Crystal record: HoNi5As3 (Cmcm)

The starting structure is that of EuNi5As3 (Cmcm), with Eu replaced by Ho.

VASP relaxed the atoms and the lattice in PBE, with PBE PAW potentials (Ni_pv, As, Ho_3), a 520 eV cutoff, Gaussian smearing of 0.1 eV and 8×8×2 k-points along the computed cell's own vectors. The spins are collinear and spin–orbit coupling is left out, so no moment has an orbital part. An atom's moment is the part within a sphere round it, so the atoms' moments needn't add up to the cell's.

Computing times, on virtual CPUs of a shared server
Method | k-points | Work | Runs | Total CPU time
PBE (VASP) | 8×8×2 | 1 cell of 18 atoms, relaxed | 4 | 6 h
A total includes any relaxation, mostly from another method's geometry, and further runs for band edges, spin states, other properties or references, whose cells and meshes can differ.

The 4f electrons of Ho are frozen in the core, as in Ho³⁺, so no computed moment includes theirs. By Hund's rules the free ion has 10 μB, from spin and orbit together, and a crystal's field can lower that. The PBE formation energy is against the pure elements, each relaxed by the same method, and has no fitted corrections. In a test on known compounds, such values lay typically 0.05 eV per atom from measured enthalpies, and over 0.18 in one case of ten. It doesn't show whether the crystal is stable against other compounds.

Property | Method and value
Net spin moment of the 18-atom cell, without the 4f electrons of Ho | PBE gives 0.00 μB
Formation energy | PBE gives −0.513 eV/atom
Volume | PBE gives 14.58 Å³ per atom

In PBE the state given has no atom with a moment of 0.1 μB or more, and no gap or one of under 0.1 eV. Its spins started with sizes of 1.5 μB on Ni. The crystal was first relaxed from a start with parallel spins, and two other patterns of signs were then tried at that geometry. Both ended with much the same moments as the first. An order that wasn't tried may lie lower. The relaxation kept the symmetry of the atoms and their starting spins. Any distortions of under 0.02 Å were then averaged out.

The crystal is orthorhombic (Cmcm). Its 18-atom cell in JSON:
{"lattice_angstrom": [[1.8353, -6.0924, 0.0], [1.8353, 6.0924, 0.0], [0.0, 0.0, 11.7345]], "species": ["Ni", "Ni", "Ni", "Ni", "Ni", "Ni", "Ni", "Ni", "Ni", "Ni", "As", "As", "As", "As", "As", "As", "Ho", "Ho"], "fractional": [[0.6964, 0.3036, 0.4304], [0.3036, 0.6964, 0.9304], [0.5, 0.5, 0.5], [0.5, 0.5, 0.0], [0.0485, 0.9515, 0.1449], [0.9515, 0.0485, 0.8551], [0.9515, 0.0485, 0.6449], [0.6964, 0.3036, 0.0696], [0.3036, 0.6964, 0.5696], [0.0485, 0.9515, 0.3551], [0.1203, 0.8797, 0.9527], [0.619, 0.381, 0.25], [0.1203, 0.8797, 0.5473], [0.8797, 0.1203, 0.4527], [0.381, 0.619, 0.75], [0.8797, 0.1203, 0.0473], [0.6515, 0.3485, 0.75], [0.3485, 0.6515, 0.25]]}

Spin moments in μB, without the 4f electrons of Ho, in the same order of atoms:
PBE: 0.00 0.00 0.00 0.00 0.00 0.00 0.00 0.00 0.00 0.00 0.00 0.00 0.00 0.00 0.00 0.00 0.00 0.00